Tetragonal Zr4Ti7MnV4 from first principles

This crystal was derived from ZrTi2Mo (P4/mmm) by replacing Mo by V, then replacing 12.5% of the Ti by Mn in an ordered pattern.

The geometry is from PBEsol (VASP, 500 eV cutoff) under symmetry constraints. Values from the machine-learned potential MACE-MPA-0 follow a separate relaxation.

Computing times, on virtual CPUs of a shared Intel Xeon server
Method | k-points | One run
PBEsol (VASP) | 5×5×5 | 2.2 min on 16 CPUs
MACE-MPA-0 | n/a | 1 s on 1 CPU
One run is the wall time to compute the 16-atom cell from scratch, at fixed geometry with those k-points, plus any analysis of its bands, orbitals and charges, which differs between methods.

The properties listed below are for a state with no moment on Mn. The formation energy's elemental references include antiferromagnetic fcc Mn. The density of states is a broadened average over interpolated bands, and can be 20% or more from the value at the Fermi level itself.

{"space_group": "I4mm (No. 107)", "abc_angstrom": [6.214, 6.214, 13.748], "angles": [90, 90, 90], "sites": [["Mn", "2a", 0, 0, 0.4081], ["Ti", "4b", 0, 0.5, 0.3966], ["Ti", "2a", 0, 0, 0.8871], ["Ti", "2a", 0, 0, 0.6179], ["Ti", "4b", 0, 0.5, 0.1075], ["Ti", "2a", 0, 0, 0.0942], ["Zr", "8c", 0.2414, 0.2414, 0.2537], ["V", "8c", 0.2289, 0.2289, 0.4925]]}

Method | Formation energy (eV/atom) | Volume per atom (Å³) | Bulk modulus (GPa) | Density of states within 0.4 eV of E_F (states/eV per atom)
PBEsol | 0.039 | 16.59 | n/a | 1.48
MACE-MPA-0 | 0.052 | 17.21 | 101 | n/a

It has no band gap in PBEsol, and the states at the Fermi level are mainly Ti d and V d.

At 0 K, MACE-MPA-0 finds no imaginary vibration in a supercell of 64 atoms. In PBEsol it is unstable against its elements.